Relaxed structures: Cs2H4AsPO8

In Cs2H4AsPO8, every Cs atom was replaced by Rb or Tl. Each began in the structure of Cs2H4AsPO8, and the atoms and the lattice relaxed within its symmetry.

Cs2H4AsPO8 (C2), relaxed in r2SCAN (VASP):
{"group": "C2", "cell": {"a": 11.014, "b": 7.795, "c": 7.929, "beta": 133.88}, "sites": [["As", "2a", 0, 0.5144, 0], ["Cs", "2a", 0, 0.9983, 0], ["Cs", "2b", 0, 0.7487, 0.5], ["H", "4c", 0.1342, 0.3771, 0.905], ["H", "4c", 0.2171, 0.1382, 0.5847], ["O", "4c", 0.087, 0.145, 0.451], ["O", "4c", 0.0973, 0.6286, 0.2432], ["O", "4c", 0.134, 0.3703, 0.7189], ["O", "4c", 0.146, 0.3786, 0.047], ["P", "2b", 0, 0.2672, 0.5]]}

Rb2H4AsPO8 (C2), relaxed in PBEsol (VASP):
{"group": "C2", "cell": {"a": 10.865, "b": 7.32, "c": 7.712, "beta": 134.73}, "sites": [["As", "2a", 0, 0.512, 0], ["H", "4c", 0.1429, 0.3753, 0.9029], ["H", "4c", 0.2301, 0.1375, 0.5882], ["O", "4c", 0.0862, 0.1356, 0.4454], ["O", "4c", 0.0975, 0.6406, 0.2518], ["O", "4c", 0.1412, 0.378, 0.7279], ["O", "4c", 0.153, 0.3705, 0.0565], ["P", "2b", 0, 0.2626, 0.5], ["Rb", "2a", 0, 0.0026, 0], ["Rb", "2b", 0, 0.7519, 0.5]]}

Tl2H4AsPO8 (C2), relaxed in PBEsol (VASP):
{"group": "C2", "cell": {"a": 10.792, "b": 7.285, "c": 7.668, "beta": 134.61}, "sites": [["As", "2a", 0, 0.5125, 0], ["H", "4c", 0.1472, 0.3756, 0.9094], ["H", "4c", 0.228, 0.1387, 0.5824], ["O", "4c", 0.0856, 0.1374, 0.4425], ["O", "4c", 0.0953, 0.6419, 0.2522], ["O", "4c", 0.1428, 0.3798, 0.7285], ["O", "4c", 0.1564, 0.3712, 0.0615], ["P", "2b", 0, 0.2641, 0.5], ["Tl", "2a", 0, 0.9949, 0], ["Tl", "2b", 0, 0.7433, 0.5]]}

Tl2H4AsPO8 (C2), held on the lattice of Cs2H4AsPO8, relaxed in r2SCAN (VASP):
{"group": "C2", "cell": {"a": 11.008, "b": 7.796, "c": 7.927, "beta": 133.87}, "sites": [["As", "2a", 0, 0.5165, 0], ["H", "4c", 0.1398, 0.3803, 0.9175], ["H", "4c", 0.2125, 0.1444, 0.5762], ["O", "4c", 0.0847, 0.1525, 0.4463], ["O", "4c", 0.0912, 0.6361, 0.239], ["O", "4c", 0.1353, 0.3787, 0.7173], ["O", "4c", 0.1504, 0.3821, 0.0561], ["P", "2b", 0, 0.2731, 0.5], ["Tl", "2a", 0, 0.9594, 0], ["Tl", "2b", 0, 0.7067, 0.5]]}

Tl2H4AsPO8 (C2), held on the lattice of Cs2H4AsPO8, relaxed in PBEsol (VASP):
{"group": "C2", "cell": {"a": 11.069, "b": 7.704, "c": 7.897, "beta": 134.41}, "sites": [["As", "2a", 0, 0.5145, 0], ["H", "4c", 0.1384, 0.3804, 0.908], ["H", "4c", 0.2216, 0.1445, 0.5862], ["O", "4c", 0.0876, 0.149, 0.4507], ["O", "4c", 0.0952, 0.64, 0.2433], ["O", "4c", 0.1352, 0.3804, 0.7221], ["O", "4c", 0.1501, 0.3796, 0.0539], ["P", "2b", 0, 0.2697, 0.5], ["Tl", "2a", 0, 0.9626, 0], ["Tl", "2b", 0, 0.7093, 0.5]]}
